Monoclinic EuSeS from first principles

EuSeS was derived from LaSe2 (P4/nmm) by replacing La by Eu, then relaxing it anew from a structure of space group Immm, then replacing 50% of the Se by S in an ordered pattern.

PBEsol: plane-wave DFT (VASP), gave the structure
PET-OMat-S: machine-learned potential, relaxed for itself
r2SCAN: meta-GGA DFT (VASP), at the PBEsol geometry

Computing times, on virtual CPUs of a shared Intel Xeon server
Method | k-points | One run
PBEsol (VASP) | 9×9×9 | 7.1 min on 16 CPUs
r2SCAN (VASP) | 9×9×9 | 19 min on 16 CPUs
PET-OMat-S | n/a | under 1 s on 1 CPU
One run is the wall time to compute the 6-atom cell from scratch, at fixed geometry with those k-points, plus any analysis of its bands, orbitals and charges, which differs between methods.

The formation energy's elemental references include the S8 molecule. PBEsol: Without U the 4f levels lie too near the Fermi level. r2SCAN: Without U the 4f levels lie too near the Fermi level. The density of states is a broadened average over interpolated bands, and can be 20% or more from the value at the Fermi level itself. The spins were started parallel, and another order may lie lower.

data_EuSeS
_symmetry_space_group_name_H-M 'Cm'
_symmetry_Int_Tables_number 8
_cell_length_a 13.887
_cell_length_b 4.065
_cell_length_c 5.588
_cell_angle_alpha 90
_cell_angle_beta 113.02
_cell_angle_gamma 90
loop_
_atom_site_label
_atom_site_fract_x
_atom_site_fract_y
_atom_site_fract_z
Se1 0.0039 0 0.2872
S1 0.9954 0 0.6785
S2 0.6984 0 0.2059
Se2 0.3079 0 0.8147
Eu1 0.3435 0 0.3501
Eu2 0.6508 0 0.6637

Property | PBEsol | PET-OMat-S | r2SCAN
Formation energy (eV/atom) | −1.425 | −1.342 | n/a
Spin moment per atom (μB) | 2.00 | n/a | 2.00
Volume per atom (Å³) | 24.20 | 26.49 | n/a
Bulk modulus (GPa) | n/a | 33 | n/a
Density of states within 0.4 eV of E_F (states/eV per atom) | 1.59 | n/a | 1.17

It has no band gap in PBEsol, and the states at the Fermi level are mainly Eu f.

At 0 K, PET-OMat-S finds no imaginary vibration in a supercell of 24 atoms. Its PBEsol energy of mixing from EuSe2 and EuS2 in the Immm structure is +15 meV/atom.